Relaxed structures from a DFT study of interstitial W in HfZrO4 (Cmmm)

They can include metastable forms and reference structures, such as a clean host or a free molecule. Learned potentials proposed many of the starting structures, and made any amorphous part.

A periodic cell (Hf24O96WZr24, charge +2, atomic moments summing to 1.8 μB), relaxed in r2SCAN:
145
Lattice="-13.71 0 0 -6.855 -6.8707 9.7154 -6.855 6.8707 9.7154" pbc="T T T"
Hf -13.699 0.009 0.02
O -8.927 0.007 0.019
Zr -10.282 0.028 1.624
Zr -3.421 0.005 1.63
O -15.795 -0.002 3.248
Hf -13.714 -0.01 3.246
O -11.627 -0.019 3.237
O -8.935 0.015 3.242
Hf -6.857 0.016 3.226
O -4.775 -0.003 3.228
Zr -13.69 -3.437 4.858
Zr -6.545 -3.329 4.858
O -10.258 -2.103 4.858
O -3.472 -2.119 4.858
O -13.713 -1.331 4.858
O -6.84 -1.306 4.858
Zr -10.286 0.021 4.858
Zr -3.441 0.007 4.858
O -13.699 1.318 4.858
O -6.852 1.32 4.858
O -10.286 2.114 4.858
O -3.44 2.116 4.858
Zr -13.699 3.428 4.858
Zr -6.852 3.413 4.858
O -8.211 -3.632 6.349
O -15.047 -3.454 6.458
Hf -17.093 -3.432 6.491
O -12.39 -3.377 6.512
Hf -10.364 -3.349 6.518
O -15.795 -0.002 6.469
Hf -13.713 -0.01 6.47
O -11.627 -0.019 6.479
O -8.935 0.014 6.475
Hf -6.856 0.016 6.49
O -4.775 -0.003 6.488
Hf -17.135 3.445 6.469
O -15.054 3.436 6.469
O -12.364 3.438 6.487
Hf -10.282 3.418 6.49
O -8.203 3.42 6.474
O -5.511 3.454 6.479
O -5.466 -3.387 6.574
O -13.73 -5.555 8.107
O -6.844 -5.568 8.076
O -17.119 -4.752 8.107
O -10.294 -4.738 8.076
Zr -6.891 -3.463 8.122
Zr -13.746 -3.438 8.122
O -17.097 -2.104 8.103
O -10.257 -2.097 8.111
O -13.73 -1.323 8.103
O -6.9 -1.347 8.077
Zr -17.131 0.005 8.087
Zr -10.282 0.028 8.092
O -13.702 1.319 8.089
O -6.838 1.31 8.104
O -17.146 2.115 8.088
O -10.301 2.125 8.104
Zr -13.716 3.43 8.086
Zr -6.856 3.407 8.092
O -17.118 4.758 8.103
O -10.239 4.782 8.076
O -13.751 5.539 8.103
O -6.882 5.532 8.11
O -8.925 -6.839 9.72
O -8.213 -3.467 9.72
O -19.237 -3.432 9.695
Hf -17.147 -3.412 9.715
O -15.067 -3.443 9.734
O -12.372 -3.435 9.713
Hf -10.295 -3.445 9.736
Hf -20.556 -0.023 9.716
O -18.466 -0.004 9.738
O -15.78 0.032 9.712
Hf -13.698 0.009 9.696
O -11.621 -0.001 9.719
O -8.926 0.008 9.697
O -19.227 3.437 9.719
Hf -17.15 3.426 9.695
O -15.068 3.403 9.711
O -12.382 3.44 9.737
O -8.212 3.429 9.697
Hf -10.292 3.459 9.716
Hf -13.702 6.847 9.715
O -18.476 6.869 9.712
O -20.557 -5.552 11.343
O -13.693 -5.561 11.328
O -10.291 -4.755 11.343
O -17.155 -4.746 11.327
Zr -13.712 -3.464 11.339
Zr -20.572 -3.441 11.345
O -10.263 -2.113 11.329
O -20.607 -1.332 11.328
O -13.736 -1.339 11.321
Zr -17.102 0.027 11.31
Zr -10.246 0.002 11.31
O -20.584 1.316 11.325
O -10.263 2.119 11.324
Zr -20.601 3.433 11.31
Zr -13.747 3.408 11.31
O -17.111 4.773 11.321
O -10.242 4.767 11.328
O -20.585 5.548 11.328
O -17.094 -2.089 11.355
O -13.699 1.303 11.355
O -17.149 2.132 11.355
O -13.755 5.523 11.355
Hf -17.137 -3.452 12.942
O -19.219 -3.433 12.944
Hf -13.628 -0.087 12.913
O -11.603 -0.058 12.92
Hf -20.61 -0.004 12.94
O -18.527 -0.049 12.859
Hf -10.238 3.438 12.94
O -19.244 3.494 12.92
Hf -17.219 3.521 12.914
O -12.321 3.483 12.858
O -15.058 -3.45 12.957
O -21.909 -3.435 12.963
O -12.366 -3.417 12.952
Hf -10.28 -3.426 12.962
O -22.655 0.018 12.974
O -21.902 3.417 12.973
O -15.782 0.196 13.082
O -15.065 3.24 13.082
O -23.991 -2.105 14.573
O -17.154 -2.131 14.574
O -20.522 -1.317 14.573
O -13.734 -1.332 14.573
Zr -17.446 -0.107 14.573
Zr -10.302 0.001 14.573
O -20.509 1.317 14.573
O -13.386 1.307 14.573
W -15.424 1.718 14.573
O -17.462 2.128 14.574
O -10.338 2.118 14.574
O -15.783 0.195 16.064
Hf -13.629 -0.086 16.233
O -11.603 -0.058 16.227
O -22.655 0.018 16.173
Hf -20.61 -0.003 16.206
O -18.527 -0.048 16.288
Zr -23.957 0.002 17.837
Zr -17.102 0.027 17.837
O -18.466 -0.005 19.409

A periodic cell (Hf24O96WZr24), relaxed in r2SCAN:
145
Lattice="-13.71 0 0 -6.855 -6.8707 9.7154 -6.855 6.8707 9.7154" pbc="T T T"
O -11.655 -0.002 0.022
O -4.803 -0.005 0.013
Zr -10.275 -0.022 1.619
Zr -3.427 -0.016 1.6
O -8.933 -0.066 3.23
O -15.797 -0.021 3.232
Hf -13.721 0.027 3.232
O -11.632 -0.023 3.23
Hf -6.853 -0.009 3.245
O -4.775 -0.015 3.234
Zr -13.703 -3.339 4.843
Zr -10.289 -0.101 4.843
O -13.738 1.344 4.822
O -6.844 1.326 4.842
O -10.179 2.012 4.757
O -17.121 2.108 4.85
O -10.288 -2.166 4.879
O -17.133 -2.12 4.872
O -13.705 -1.273 4.879
O -6.859 -1.32 4.872
Zr -3.428 -0.006 4.851
Hf -10.275 -3.552 6.477
Hf -17.138 -3.457 6.477
O -15.049 -3.469 6.477
O -12.372 -3.464 6.477
O -8.2 -3.453 6.477
O -5.51 -3.448 6.477
O -15.792 0.014 6.477
O -11.62 0.025 6.477
O -8.942 0.029 6.477
Hf -6.853 0.017 6.477
O -4.772 0.009 6.477
Hf -13.717 0.112 6.477
O -12.241 3.027 6.477
Hf -10.104 3.08 6.477
Hf -17.087 3.418 6.477
O -15.034 3.437 6.477
O -8.118 3.389 6.477
O -5.464 3.426 6.477
O -10.416 4.636 7.98
O -6.869 -5.547 8.105
O -17.148 -4.766 8.112
O -10.254 -4.782 8.132
Zr -6.854 -3.433 8.103
Zr -13.702 -3.339 8.111
O -10.287 -2.166 8.075
O -17.133 -2.12 8.082
O -13.704 -1.274 8.075
O -6.858 -1.319 8.082
Zr -10.289 -0.101 8.11
Zr -17.138 -0.006 8.104
O -13.737 1.344 8.132
O -6.844 1.326 8.112
O -17.121 2.108 8.104
Zr -6.773 3.444 8.111
Zr -13.635 3.482 8.057
O -17.152 4.755 8.086
O -6.839 5.546 8.086
O -13.814 -5.451 8.198
O -10.18 2.011 8.196
Hf -13.727 -6.852 9.736
Hf -10.271 -3.467 9.721
O -19.217 -3.424 9.72
Hf -17.139 -3.43 9.709
O -15.059 -3.373 9.724
O -12.36 -3.417 9.724
O -8.194 -3.419 9.722
O -8.933 -0.066 9.724
O -18.485 -0.015 9.721
O -15.796 -0.021 9.722
Hf -13.721 0.027 9.722
O -11.631 -0.023 9.723
Hf -6.853 -0.009 9.71
O -19.192 3.433 9.737
Hf -17.093 3.436 9.715
O -12.335 3.437 9.729
Hf -10.263 3.411 9.736
O -15.03 3.503 9.693
O -8.185 3.486 9.69
O -15.807 6.813 9.691
O -8.961 6.799 9.694
Hf -6.9 6.867 9.714
O -20.596 -5.538 11.326
O -13.736 -5.541 11.338
O -17.111 -4.77 11.332
O -10.251 -4.772 11.344
Zr -13.717 -3.418 11.335
O -17.138 -2.126 11.34
O -10.279 -2.126 11.336
O -20.564 -1.314 11.341
O -13.712 -1.315 11.336
Zr -10.274 -0.023 11.335
O -20.592 1.33 11.332
O -13.741 1.332 11.344
O -17.106 2.099 11.326
O -10.256 2.101 11.338
Zr -13.71 3.447 11.317
Zr -20.572 3.454 11.335
O -17.135 4.745 11.334
O -10.283 4.745 11.329
O -20.567 5.557 11.334
O -13.709 5.556 11.329
Zr -20.564 -3.423 11.352
Zr -17.136 -0.016 11.355
Hf -17.118 -3.459 12.933
O -19.19 -3.434 12.941
O -12.337 -3.438 12.933
Hf -20.583 0.02 12.933
O -18.512 -0.006 12.941
O -11.655 -0.002 12.932
Hf -17.126 3.404 12.949
O -12.362 3.446 12.949
O -21.914 3.498 12.945
O -19.216 3.454 12.946
O -15.05 3.452 12.948
O -21.885 -3.369 12.976
O -15.04 -3.383 12.979
Hf -10.238 -3.436 12.955
O -22.661 -0.055 12.979
O -15.816 -0.073 12.977
Hf -13.754 -0.005 12.955
Hf -10.284 3.44 12.961
O -20.668 1.42 14.473
O -17.109 2.088 14.537
Zr -20.491 -3.388 14.613
Zr -13.629 -3.428 14.559
O -10.297 -2.115 14.583
O -13.694 -1.325 14.584
Zr -17.213 -0.053 14.617
Zr -10.364 -0.012 14.558
O -13.724 1.324 14.565
O -10.293 2.105 14.558
Zr -13.709 3.437 14.566
O -17.27 -2.234 14.69
O -20.432 -1.206 14.692
W -18.848 -1.716 16.193
O -22.73 0.042 16.192
O -15.81 0 16.193
Hf -13.759 0.014 16.193
O -11.672 0.006 16.193
Hf -20.744 0.352 16.193
O -18.609 0.411 16.193
O -20.432 -1.207 17.693
Zr -17.212 -0.053 17.768
Zr -24.073 -0.012 17.827

A periodic cell (Hf24O96WZr24, charge -2), relaxed in r2SCAN:
145
Lattice="-13.71 0 0 -6.855 -6.8707 9.7154 -6.855 6.8707 9.7154" pbc="T T T"
O -4.838 0.009 0.091
Zr -10.415 -0.023 1.636
Zr -3.415 -0.028 1.586
O -8.964 -0.083 3.238
O -15.812 -0.034 3.25
O -4.792 -0.046 3.246
Hf -13.747 -0.016 3.274
O -11.671 -0.037 3.308
Hf -6.885 -0.017 3.259
Zr -3.457 -0.038 4.848
O -13.748 1.321 4.836
O -10.208 1.998 4.752
O -3.437 2.081 4.849
Zr -13.724 -3.432 4.87
O -10.29 -2.177 4.89
O -17.139 -2.144 4.872
O -13.73 -1.315 4.892
O -6.878 -1.336 4.893
Zr -10.272 -0.117 4.859
O -6.848 1.311 4.864
Zr -13.637 3.46 4.926
Hf -10.284 -3.579 6.48
Hf -17.145 -3.5 6.487
O -8.203 -3.474 6.489
O -5.515 -3.458 6.486
O -15.062 -3.445 6.501
O -12.365 -3.449 6.479
O -15.801 -0.009 6.476
O -11.621 0.008 6.493
O -8.94 0.026 6.497
Hf -6.854 0 6.499
O -4.782 -0.02 6.488
Hf -13.715 0.107 6.502
O -12.263 3.037 6.512
Hf -10.118 3.048 6.473
O -8.124 3.342 6.48
Hf -17.123 3.378 6.477
O -15.076 3.423 6.451
O -5.489 3.405 6.48
O -10.366 4.619 7.938
Zr -13.712 3.736 8.038
O -6.869 -5.56 8.118
O -17.11 -4.812 8.087
O -10.304 -4.798 8.138
Zr -6.86 -3.455 8.112
Zr -13.699 -3.378 8.103
O -17.147 -2.159 8.099
O -10.266 -2.181 8.082
O -13.7 -1.287 8.093
O -6.865 -1.34 8.095
Zr -17.12 -0.05 8.1
Zr -10.299 -0.118 8.126
O -6.847 1.305 8.124
O -13.74 1.37 8.119
O -17.145 2.072 8.102
Zr -6.799 3.423 8.118
O -17.183 4.702 8.102
O -6.865 5.519 8.091
O -13.685 -5.492 8.176
O -10.185 1.996 8.208
O -14.565 5.746 8.285
Hf -17.138 -3.512 9.708
Hf -10.272 -3.488 9.722
O -19.217 -3.448 9.717
O -15.054 -3.436 9.723
O -12.355 -3.42 9.729
O -8.194 -3.443 9.735
O -8.927 -0.082 9.729
Hf -20.558 -0.035 9.737
O -18.484 -0.034 9.709
O -15.791 -0.015 9.712
O -11.623 -0.034 9.732
Hf -13.711 0.078 9.689
O -19.218 3.401 9.743
Hf -17.114 3.386 9.727
Hf -10.291 3.416 9.719
O -12.36 3.531 9.703
O -8.204 3.474 9.703
O -18.489 6.803 9.673
O -8.97 6.775 9.698
Hf -6.884 6.848 9.714
Hf -13.769 -6.817 9.782
O -15.073 3.457 9.754
O -15.864 -6.623 9.909
O -20.572 -5.566 11.336
Zr -13.706 -3.403 11.336
O -17.121 -2.145 11.315
O -10.279 -2.14 11.34
O -13.713 -1.312 11.322
Zr -17.147 -0.039 11.347
O -20.583 1.324 11.322
O -13.702 1.341 11.344
O -17.127 2.084 11.341
O -10.287 2.096 11.32
Zr -20.581 3.439 11.343
Zr -13.718 3.448 11.304
O -17.165 4.737 11.325
O -10.283 4.729 11.337
O -20.559 5.537 11.346
O -13.737 5.558 11.348
O -13.744 -5.521 11.406
O -17.215 -4.77 11.364
O -10.253 -4.783 11.352
Zr -20.553 -3.435 11.375
O -20.552 -1.329 11.354
Zr -10.245 -0.036 11.356
Hf -17.121 -3.452 12.934
O -12.34 -3.44 12.943
O -18.473 0.018 12.928
O -15.774 -0.05 12.915
Hf -13.728 -0.014 12.938
O -11.648 -0.016 12.912
O -15.052 3.452 12.949
O -19.192 -3.455 12.956
O -21.891 -3.406 12.979
O -15.035 -3.413 12.967
Hf -10.239 -3.448 12.961
O -22.655 -0.058 12.984
Hf -20.567 0.057 12.99
O -21.927 3.448 12.951
O -19.226 3.422 12.961
Hf -17.134 3.408 12.95
O -12.37 3.444 12.961
Hf -10.3 3.423 12.961
O -20.294 -1.272 14.543
O -17.051 2.1 14.525
Zr -13.65 -3.441 14.559
O -17.097 -2.229 14.624
O -10.319 -2.143 14.584
O -13.686 -1.332 14.582
Zr -17.107 -0.049 14.596
Zr -10.412 -0.03 14.601
O -13.698 1.308 14.573
O -20.666 1.364 14.555
O -10.326 2.093 14.556
Zr -13.721 3.42 14.57
O -18.553 0.402 16.041
W -18.759 -1.746 16.114
O -22.708 0.025 16.077
O -15.793 0.002 16.225
Hf -13.718 -0.008 16.218
Hf -20.659 0.048 16.319
O -11.626 -0.027 16.265
Zr -17.336 -0.087 17.754
Zr -23.765 -0.115 17.863

A periodic cell (Hf24O96WZr24, charge -4), relaxed in r2SCAN:
145
Lattice="-13.71 0 0 -6.855 -6.8707 9.7154 -6.855 6.8707 9.7154" pbc="T T T"
Hf -13.723 0.018 0.029
O -2.048 0.019 0.073
Zr -10.272 -0.063 1.614
Zr -3.431 -0.016 1.604
O -11.628 -0.02 3.23
O -8.934 -0.024 3.241
Hf -6.85 0.004 3.227
O -15.788 0.028 3.258
O -4.774 -0.008 3.257
Hf -13.712 0.105 3.286
O -10.282 2.039 4.782
Zr -13.69 -3.376 4.855
Zr -6.858 -3.436 4.864
O -10.28 -2.158 4.862
O -3.43 -2.111 4.859
O -13.712 -1.278 4.862
O -6.852 -1.324 4.859
Zr -10.302 -0.061 4.854
Zr -17.133 0.001 4.865
O -6.837 1.325 4.866
O -13.67 1.373 4.866
O -3.434 2.106 4.859
Hf -10.16 3.394 6.361
Hf -10.281 -3.54 6.473
Hf -17.14 -3.445 6.461
O -15.061 -3.423 6.451
O -12.364 -3.42 6.483
O -8.194 -3.442 6.479
O -5.507 -3.427 6.489
O -15.798 0.007 6.479
O -11.628 -0.015 6.483
O -8.931 -0.012 6.451
Hf -6.852 0.009 6.462
O -4.775 -0.009 6.489
Hf -13.711 0.105 6.473
Hf -17.098 3.428 6.476
O -15.07 3.393 6.455
O -8.103 3.449 6.495
O -5.479 3.433 6.468
O -12.247 3.034 6.647
O -13.838 -5.501 8.112
O -6.853 -5.538 8.107
O -17.137 -4.768 8.078
O -10.183 -4.719 8.144
Zr -13.723 -3.427 8.087
Zr -6.856 -3.43 8.127
O -17.118 -2.118 8.079
O -10.261 -2.116 8.085
O -13.731 -1.319 8.085
O -6.874 -1.318 8.079
Zr -17.136 -0.006 8.127
Zr -10.269 -0.008 8.087
O -13.81 1.285 8.144
O -6.854 1.332 8.079
O -17.139 2.102 8.106
O -10.154 2.065 8.113
Zr -13.734 3.443 8.074
Zr -6.814 3.45 8.099
O -17.14 4.743 8.112
O -6.851 5.562 8.112
O -10.236 4.745 8.256
O -13.756 5.564 8.258
Hf -13.706 -6.787 9.696
O -19.195 -3.418 9.704
Hf -17.117 -3.448 9.694
O -15.032 -3.414 9.73
O -12.329 -3.447 9.672
Hf -10.242 -3.42 9.706
O -8.167 -3.404 9.748
O -18.506 -0.018 9.704
O -15.824 -0.032 9.748
Hf -13.75 -0.015 9.706
O -11.662 0.013 9.672
O -8.96 -0.021 9.73
Hf -6.875 0.011 9.695
Hf -17.124 3.417 9.744
Hf -10.287 3.354 9.694
O -19.206 3.464 9.732
O -8.178 3.451 9.718
O -18.495 6.842 9.731
O -15.814 6.856 9.719
O -11.633 -6.797 9.77
O -15.089 3.419 9.788
O -12.358 3.363 9.771
O -20.519 -5.508 11.341
O -17.11 -4.817 11.252
O -10.266 -4.748 11.342
Zr -13.623 -3.43 11.331
O -17.107 -2.15 11.299
O -10.286 -2.102 11.35
O -20.595 -1.286 11.3
O -13.707 -1.333 11.349
Zr -10.368 -0.005 11.331
O -13.727 1.313 11.343
O -20.593 1.38 11.252
O -17.181 2.071 11.34
Zr -20.576 3.497 11.329
Zr -13.707 3.452 11.319
O -13.677 -5.538 11.364
Zr -20.529 -3.39 11.413
Zr -17.172 -0.046 11.413
O -10.312 2.104 11.364
O -17.138 4.721 11.361
O -10.275 4.748 11.351
O -20.565 5.584 11.36
O -13.717 5.559 11.352
O -14.954 -3.602 12.873
Hf -17.058 -3.525 12.894
O -21.873 -3.423 12.94
O -19.129 -3.337 12.949
O -15.829 -0.014 12.941
Hf -20.643 0.09 12.896
O -22.747 0.168 12.874
Hf -10.287 3.432 12.942
O -19.22 3.453 12.946
O -12.311 -3.411 12.963
Hf -10.194 -3.449 12.956
O -18.572 -0.098 12.95
Hf -13.797 0.014 12.956
O -11.68 -0.023 12.962
Hf -17.136 3.329 13.001
O -15.06 3.407 12.974
O -12.363 3.443 12.973
O -21.913 3.458 12.957
O -16.607 -2.24 14.333
O -21.095 -1.197 14.332
Zr -13.686 -3.416 14.548
Zr -10.306 -0.019 14.549
O -20.565 1.395 14.501
O -10.285 -2.113 14.573
O -13.706 -1.322 14.573
O -13.703 1.329 14.575
O -17.179 2.062 14.582
O -10.301 2.111 14.581
Zr -20.375 -3.117 14.711
Zr -17.324 -0.32 14.712
Hf -20.684 0.034 16.079
O -22.742 -0.013 16.21
O -15.777 0.042 16.172
Hf -13.748 0.007 16.192
O -11.657 0.002 16.184
O -18.599 0.398 16.361
W -18.852 -1.718 16.586
Zr -24.032 -0.016 17.814
Zr -17.112 -0.007 17.791

A periodic cell (Hf24O96WZr24, charge +6), relaxed in r2SCAN:
145
Lattice="-13.71 0 0 -6.855 -6.8707 9.7154 -6.855 6.8707 9.7154" pbc="T T T"
Hf -6.793 0.036 0.106
O -2.045 -0.046 0.066
Zr -10.218 -0.023 1.614
Zr -3.462 -0.009 1.68
O -15.792 -0.026 3.237
Hf -13.706 -0.035 3.191
O -11.62 -0.016 3.21
O -8.934 -0.026 3.242
Hf -6.858 -0.012 3.296
O -4.779 0.005 3.273
O -10.311 2.075 4.723
Zr -13.706 -3.385 4.842
Zr -10.315 -0.065 4.825
O -13.744 1.291 4.848
O -6.865 1.359 4.84
Zr -13.922 3.264 4.753
Zr -6.886 -3.419 4.88
O -17.128 -2.125 4.894
O -10.305 -2.113 4.871
O -13.69 -1.327 4.866
O -6.906 -1.297 4.905
Zr -17.127 -0.01 4.88
O -17.083 2.113 4.855
O -15.039 -3.595 6.478
Hf -17.155 -3.483 6.478
O -12.372 -3.49 6.479
O -5.527 -3.47 6.479
Hf -10.301 -3.398 6.478
O -8.237 -3.428 6.478
O -15.777 -0.01 6.478
Hf -13.712 -0.046 6.478
O -4.783 0.049 6.478
O -11.633 0.065 6.478
Hf -6.858 0.075 6.478
O -8.997 0.307 6.479
Hf -10.027 2.89 6.478
O -12.346 3.272 6.477
Hf -17.178 3.427 6.478
O -5.521 3.425 6.479
O -15.056 3.477 6.478
O -8.192 3.461 6.479
O -10.61 4.771 7.81
O -13.354 5.486 7.796
O -6.932 -5.544 8.103
O -17.138 -4.786 8.104
O -10.26 -4.728 8.111
Zr -13.707 -3.385 8.115
Zr -6.887 -3.419 8.076
O -17.128 -2.125 8.062
O -10.304 -2.113 8.085
O -13.69 -1.327 8.09
O -6.907 -1.296 8.051
Zr -10.314 -0.065 8.131
Zr -17.128 -0.01 8.077
O -13.743 1.291 8.109
O -6.865 1.359 8.117
O -17.084 2.112 8.101
Zr -6.817 3.471 8.132
O -17.172 4.744 8.099
O -6.834 5.567 8.101
O -13.705 -5.54 8.183
O -10.312 2.075 8.232
Zr -13.921 3.264 8.202
O -18.461 -6.851 9.738
Hf -20.51 -6.846 9.717
O -19.233 -3.437 9.681
Hf -17.153 -3.422 9.655
O -15.076 -3.417 9.708
O -12.387 -3.428 9.737
O -8.219 -3.404 9.723
O -18.489 0.005 9.683
O -15.792 -0.026 9.72
O -11.62 -0.016 9.746
O -8.933 -0.026 9.714
Hf -6.858 -0.012 9.661
O -19.254 3.422 9.742
Hf -17.203 3.414 9.712
O -12.424 3.46 9.666
O -8.271 3.513 9.676
O -15.73 6.793 9.67
Hf -10.303 -3.399 9.772
Hf -13.707 -0.036 9.765
Hf -10.35 3.401 9.831
O -15.102 3.481 9.773
O -13.711 -5.555 11.333
O -20.559 -5.541 11.348
O -17.147 -4.751 11.329
O -10.303 -4.764 11.325
Zr -20.544 -3.427 11.279
Zr -13.781 -3.408 11.331
O -17.198 -2.117 11.311
O -20.515 -1.315 11.32
Zr -17.174 -0.008 11.277
Zr -10.219 -0.023 11.34
O -20.567 1.315 11.34
O -13.704 1.33 11.323
O -17.159 2.107 11.346
O -10.291 2.119 11.343
Zr -20.636 3.463 11.341
O -17.161 4.762 11.315
O -20.556 5.546 11.318
O -10.306 -2.109 11.357
O -13.701 -1.325 11.354
Zr -13.689 3.444 11.393
O -10.343 4.753 11.361
O -13.661 5.556 11.351
Hf -17.205 -3.469 12.841
O -21.958 -3.388 12.898
O -12.4 -3.449 12.93
Hf -20.503 0.036 12.851
O -15.756 -0.045 12.89
O -11.605 0.02 12.932
O -19.242 3.443 12.935
Hf -17.157 3.473 12.899
O -15.073 3.467 12.949
Hf -10.348 -3.457 12.959
O -19.279 -3.412 13.006
O -15.126 -3.356 12.995
O -22.585 -0.077 13.003
O -18.429 -0.028 13.017
Hf -13.656 0.025 12.954
O -12.378 3.434 12.991
Hf -10.297 3.448 13.017
O -21.93 3.452 12.964
Zr -13.671 -3.4 14.54
Zr -10.334 -0.028 14.543
Zr -16.926 0.181 14.468
O -20.559 1.33 14.49
O -10.317 -2.127 14.572
O -13.689 -1.303 14.571
O -13.787 1.327 14.569
O -17.115 2.144 14.561
O -10.283 2.085 14.568
O -17.466 -2.1 14.86
O -20.21 -1.383 14.874
W -18.802 -1.753 16.193
O -22.676 -0.041 16.194
O -15.799 -0.048 16.194
Hf -13.682 0.013 16.194
O -11.632 0.013 16.194
O -18.474 0.113 16.193
Hf -20.795 0.386 16.194
Zr -24.044 -0.028 17.844
Zr -16.925 0.18 17.92
O -18.429 -0.028 19.371

A periodic cell (Hf24O96WZr24, charge -3, atomic moments summing to 0.8 μB), relaxed in r2SCAN:
145
Lattice="-13.71 0 0 -6.855 -6.8707 9.7154 -6.855 6.8707 9.7154" pbc="T T T"
O -4.775 0.024 0.038
Hf -0.023 -0.009 0.018
O -11.649 -0.013 0.05
Zr -10.244 -0.027 1.6
Zr -3.435 -0.036 1.591
O -8.927 -0.074 3.231
O -15.791 -0.008 3.248
O -11.625 -0.022 3.228
Hf -6.845 -0.025 3.218
O -4.776 -0.032 3.244
Hf -13.713 0.083 3.269
Zr -10.298 -0.101 4.833
O -6.853 1.312 4.837
O -13.737 1.373 4.84
O -10.175 2.006 4.756
Zr -13.704 -3.371 4.854
O -10.267 -2.165 4.878
O -3.442 -2.154 4.865
O -13.705 -1.28 4.865
O -6.863 -1.331 4.862
Zr -17.123 -0.045 4.852
O -3.457 2.071 4.85
O -12.236 3.06 6.427
Hf -10.285 -3.573 6.48
Hf -17.149 -3.499 6.474
O -8.202 -3.463 6.471
O -5.516 -3.452 6.473
O -15.067 -3.437 6.459
O -12.368 -3.436 6.479
O -15.804 0 6.482
O -11.624 0.013 6.465
O -8.938 0.021 6.464
Hf -6.854 0.006 6.46
O -4.784 -0.015 6.471
Hf -13.72 0.116 6.456
Hf -10.129 3.083 6.491
Hf -17.135 3.375 6.48
O -15.115 3.369 6.515
O -8.129 3.367 6.482
O -5.502 3.404 6.476
Zr -13.639 3.473 8.007
O -6.82 -5.552 8.108
O -13.824 -5.493 8.128
O -17.185 -4.772 8.121
O -10.202 -4.758 8.147
Zr -13.725 -3.424 8.09
Zr -6.866 -3.443 8.11
O -10.292 -2.166 8.071
O -17.143 -2.137 8.084
O -13.733 -1.307 8.065
O -6.873 -1.329 8.068
Zr -10.273 -0.106 8.098
Zr -17.168 -0.032 8.115
O -13.738 1.324 8.119
O -6.851 1.317 8.095
O -17.169 2.082 8.118
Zr -6.798 3.437 8.114
O -10.237 4.642 8.082
O -17.188 4.733 8.086
O -6.825 5.546 8.089
O -13.444 5.616 8.112
O -10.209 2.003 8.202
Hf -13.708 -6.813 9.679
Hf -10.28 -3.462 9.72
O -19.227 -3.414 9.717
Hf -17.16 -3.44 9.716
O -15.076 -3.406 9.721
O -12.374 -3.442 9.711
O -8.2 -3.415 9.723
O -8.961 -0.074 9.718
O -18.503 -0.044 9.716
O -15.811 -0.024 9.708
Hf -13.747 -0.007 9.681
O -11.67 -0.03 9.651
Hf -6.881 -0.011 9.705
O -19.2 3.438 9.735
Hf -17.097 3.43 9.713
O -12.329 3.442 9.729
Hf -10.272 3.417 9.744
O -15.053 3.49 9.698
O -8.179 3.452 9.714
O -15.803 6.811 9.69
O -8.912 6.815 9.756
O -20.562 -5.527 11.33
O -13.734 -5.539 11.35
O -17.143 -4.772 11.344
O -10.277 -4.784 11.329
Zr -13.732 -3.424 11.333
O -17.135 -2.134 11.336
O -10.319 -2.13 11.346
O -20.598 -1.309 11.325
O -13.694 -1.326 11.324
Zr -10.411 -0.022 11.325
O -13.711 1.313 11.333
O -20.59 1.351 11.279
O -17.112 2.097 11.326
O -10.365 2.1 11.323
Zr -13.701 3.442 11.278
Zr -20.563 3.472 11.337
O -17.142 4.74 11.336
O -13.705 5.551 11.322
Zr -20.577 -3.419 11.391
Zr -17.123 -0.02 11.39
O -10.26 4.729 11.364
O -20.564 5.564 11.355
O -9 0.244 12.756
O -12.371 -3.464 12.93
Hf -10.269 -3.483 12.946
O -21.949 -3.409 12.913
Hf -20.61 0.047 12.9
O -18.547 0.009 12.868
O -15.051 3.436 12.94
Hf -17.16 -3.448 12.959
O -15.063 -3.39 12.964
O -19.213 -3.334 12.961
O -15.803 -0.088 12.966
O -11.624 -0.065 13.002
Hf -13.729 -0.014 12.958
O -21.913 3.448 12.952
Hf -17.127 3.396 12.955
O -12.363 3.437 12.956
Hf -10.289 3.365 12.966
O -19.213 3.46 12.95
O -21.446 -1.112 14.405
Zr -23.745 -0.117 14.527
O -13.702 1.324 14.547
O -20.557 1.393 14.489
O -17.157 2.095 14.535
Zr -13.669 -3.438 14.556
O -10.339 -2.165 14.572
O -13.716 -1.341 14.583
O -23.958 2.062 14.585
Zr -13.716 3.425 14.556
Zr -20.588 -3.126 14.667
O -17.224 -2.245 14.701
Zr -17.309 -0.076 14.67
O -11.612 -0.016 16.119
Hf -20.661 0.067 16.069
Hf -13.704 0.009 16.171
O -15.748 0.079 16.157
W -18.741 -1.702 16.258
O -22.709 0.038 16.323
O -18.582 0.45 16.349
Zr -17.118 -0.06 17.755
Zr -24.125 -0.027 17.79
